Relaxed structures: Sn2SSe

Sheets with different numbers of (001) layers were taken from layered Sn2SSe, stacked as in the bulk. Indices refer to the conventional cell of the ordered crystal (Pmc21). Each sheet stands free in vacuum, and its atoms and in-plane lattice relaxed.

Sn2SSe (Pmc21), relaxed in rev-vdW-DF2 (VASP):
{"group": "Pmc2_1", "cell": {"a": 4.104, "b": 4.427, "c": 11.503}, "sites": [["S", "2b", 0.5, 0.2713, 0.1493], ["Se", "2a", 0, 0.2297, 0.8568], ["Sn", "2a", 0, 0.1181, 0.6171], ["Sn", "2b", 0.5, 0.3412, 0.3768]]}

A sheet of Sn2SSe (Pmc21), 1 layer, relaxed in rev-vdW-DF2 (VASP):
4
Lattice="4.1531 0 0 0 4.3443 0 0 0 15.9867" pbc="T T F"
Sn 0 0.561 6.556
S 2.077 3.13 6.863
Se 0 0.941 9.248
Sn 2.077 2.909 9.446

A sheet of Sn2SSe (Pmc21), 2 layers, relaxed in rev-vdW-DF2 (VASP):
8
Lattice="4.1275 0 0 0 4.3843 0 0 0 21.7376" pbc="T T F"
Sn 0 0.59 6.545
S 2.064 3.232 6.895
Se 0 1.026 9.246
Sn 2.064 2.936 9.508
Sn 0 3.797 12.283
S 2.064 1.168 12.575
Se 0 3.374 15.003
Sn 2.064 1.413 15.176

A sheet of Sn2SSe (Pmc21), 3 layers, relaxed in rev-vdW-DF2 (VASP):
12
Lattice="4.1187 0 0 0 4.397 0 0 0 27.4885" pbc="T T F"
Sn 0 0.568 6.551
S 2.059 3.223 6.904
Se 0 1.009 9.253
Sn 2.059 2.92 9.52
Sn 0 3.829 12.27
S 2.059 1.157 12.612
Se 0 3.364 14.997
Sn 2.059 1.462 15.248
Sn 0 0.558 18.024
S 2.059 3.197 18.312
Se 0 0.985 20.746
Sn 2.059 2.946 20.915
